Relaxed structures: RbCrF6

Films of RbCrF6 with (11-20) faces were cut to different thicknesses. Each has the bulk's composition, and bare surfaces. The in-plane lattice was held at the bulk's, and all atoms relaxed.

RbCrF6 (R-3), spin-polarized, relaxed in PBEsol (Quantum ESPRESSO):
{"group": "R-3", "cell": {"a": 7.54, "c": 7.489}, "sites": [["Cr", "3b", 0, 0, 0.5], ["F", "18f", 0.0772, 0.2176, 0.6377], ["Rb", "3a", 0, 0, 0]]}

RbCrF6 (R-3), spin-polarized, relaxed in BLYP (SIESTA):
{"group": "R-3", "cell": {"a": 7.746, "c": 7.721}, "sites": [["Cr", "3b", 0, 0, 0.5], ["F", "18f", 0.0794, 0.2169, 0.6348], ["Rb", "3a", 0, 0, 0]]}

The (11-20) surface of RbCrF6 (R-3), 3.8 Å film, spin-polarized, relaxed in PBEsol (Quantum ESPRESSO):
8
Lattice="5.0182 0.0021 0 -1.2965 6.4955 0 0 0 15.697" pbc="T T F"
F 3.569 0.67 6.611
F 0.158 5.83 6.605
Cr 2.509 0.001 7.849
F 1.591 1.548 7.848
Rb -0.648 3.248 7.849
F 2.131 4.95 7.849
F 3.564 0.667 9.092
F 0.153 5.827 9.086

The (11-20) surface of RbCrF6 (R-3), 7.5 Å film, spin-polarized, relaxed in PBEsol (Quantum ESPRESSO):
16
Lattice="5.0182 0.0021 0 -1.2965 6.4955 0 0 0 19.4682" pbc="T T F"
F 3.647 0.623 6.549
F 0.142 5.882 6.49
Cr 2.505 0.01 7.724
F 1.683 1.596 7.704
F 2.031 4.92 7.77
Rb 4.365 3.253 8.018
F 3.565 0.595 9.033
F 0.073 5.931 8.976
F 0.805 2.655 10.435
F 3.001 3.815 10.492
Rb -1.292 6.492 11.45
Cr 1.865 3.24 11.745
F 1.042 4.825 11.698
F 2.687 1.654 11.764
F 0.723 2.626 12.92
F 2.932 3.863 12.978

The (11-20) surface of RbCrF6 (R-3), 7.5 Å film, spin-polarized, relaxed in BLYP (SIESTA):
16
Lattice="5.1599 0.0095 0 -1.3236 6.6882 0 0 0 19.4682" pbc="T T F"
F 0.15 6.126 6.426
F 3.743 0.59 6.482
Cr 2.577 0.011 7.694
F 1.779 1.649 7.697
F 2.051 5.061 7.732
Rb 4.49 3.355 7.968
F 3.672 0.578 9.023
F 0.095 6.129 8.97
F 0.826 2.776 10.445
F 3.08 3.913 10.498
Rb -1.316 6.687 11.5
F 1.124 4.98 11.736
F 2.719 1.705 11.771
Cr 1.921 3.343 11.774
F 0.755 2.764 12.986
F 3.024 3.916 13.042

The (11-20) surface of RbCrF6 (R-3), 11.3 Å film, spin-polarized, relaxed in PBEsol (Quantum ESPRESSO):
24
Lattice="5.0182 0.0021 0 -1.2965 6.4955 0 0 0 23.2393" pbc="T T F"
F 0.205 5.865 6.459
F 3.722 0.559 6.614
F 1.717 1.606 7.616
Cr 2.501 0.007 7.744
F 1.992 4.903 7.869
Rb -0.645 3.246 7.962
F -0.012 5.988 8.933
F 3.494 0.607 9.087
F 0.867 2.601 10.296
F 3.111 3.758 10.461
F 1.086 4.831 11.45
Rb 0 0 11.62
Cr 1.861 3.249 11.62
F 2.635 1.666 11.789
F 0.611 2.74 12.778
F 2.854 3.897 12.943
F 0.227 5.89 14.152
F 3.734 0.509 14.306
Rb 4.367 3.252 15.277
F 1.73 1.594 15.37
Cr 1.221 6.49 15.496
F 2.005 4.892 15.623
F 0 5.938 16.625
F 3.517 0.633 16.78
